Relaxed structures: AlN

A uniaxial stress strained AlN along [0001]. Positive strain is tensile. The atoms and the rest of the lattice relaxed, so that the only stress is the imposed one.

AlN (P63mc), -1% uniaxial strain along [0001], relaxed in PBEsol (Quantum ESPRESSO):
{"group": "P6_3mc", "cell": {"a": 3.122, "c": 4.939}, "sites": [["Al", "2b", "1/3", "2/3", 0.9979], ["N", "2b", "1/3", "2/3", 0.3821]]}

AlN (P63mc), +1% uniaxial strain along [0001], relaxed in PBEsol (Quantum ESPRESSO):
{"group": "P6_3mc", "cell": {"a": 3.109, "c": 5.039}, "sites": [["Al", "2b", "1/3", "2/3", 0.0002], ["N", "2b", "1/3", "2/3", 0.3798]]}

AlN (P63mc), +2% uniaxial strain along [0001], relaxed in PBEsol (Quantum ESPRESSO):
{"group": "P6_3mc", "cell": {"a": 3.103, "c": 5.088}, "sites": [["Al", "2b", "1/3", "2/3", 0.0012], ["N", "2b", "1/3", "2/3", 0.3788]]}

AlN (P63mc), +2% uniaxial strain along [0001], relaxed in BLYP (VASP):
{"group": "P6_3mc", "cell": {"a": 3.135, "c": 5.159}, "sites": [["Al", "2b", "1/3", "2/3", 0.0013], ["N", "2b", "1/3", "2/3", 0.3787]]}

AlN (P63mc), +2% uniaxial strain along [0001], other dimensions held, relaxed in PBEsol (Quantum ESPRESSO):
{"group": "P6_3mc", "cell": {"a": 3.115, "c": 5.088}, "sites": [["Al", "2b", "1/3", "2/3", 0.0009], ["N", "2b", "1/3", "2/3", 0.3791]]}
